Orthorhombic HfTiNb2O8 from first principles

This crystal was derived from TiO2 (I41/amd) by replacing 25% of the Ti by Hf in an ordered pattern, then replacing 66.7% of the Ti by Nb in an ordered pattern.

VASP relaxed the cell in PBE, with PBE PAW potentials (O, Ti_sv, Nb_sv, Hf_pv), a 520 eV cutoff, Gaussian smearing of 0.1 eV. A copy was also relaxed with the machine-learned potential SevenNet-0.

Computing times, on virtual CPUs of a shared server
Method | k-points | One run
PBE (VASP) | 7×6×7 | 3.5 min on 16 CPUs
SevenNet-0 | n/a | under 1 s on 1 CPU
One run is the wall time to compute the 12-atom cell from scratch, at fixed geometry with those k-points, plus any analysis of its bands, orbitals and charges, which differs between methods.

The density of states is a broadened average over interpolated bands, and can be 20% or more from the value at the Fermi level itself. PBE often misses the gap of magnetic compounds like this one. The spins were started parallel, and another order may lie lower.

{"space_group": "C222 (No. 21)", "abc_angstrom": [5.602, 10.109, 5.605], "angles": [90, 90, 90], "sites": [["O", "8l", 0.2518, 0.0487, 0.7463], ["O", "4g", 0, 0.2107, 0], ["O", "4h", 0, 0.2943, 0.5], ["Hf", "2a", 0, 0, 0], ["Ti", "2c", 0, 0.5, 0.5], ["Nb", "4k", 0.25, 0.25, 0.7463]]}

Property | PBE | SevenNet-0
Formation energy (eV/atom) | −2.900 | −2.864
Spin moment per atom (μB) | 0.10 | n/a
Volume per atom (Å³) | 13.23 | 13.27
Density of states within 0.4 eV of E_F (states/eV per atom) | 0.46 | n/a

It has no band gap in PBE, and the states at the Fermi level are mainly Nb d and Ti d.

At 0 K, SevenNet-0 finds almost no stiffness against one strain. Its PBE energy of mixing from HfTi3O8 and HfNb3O8 in the C222 structure is −39 meV/atom.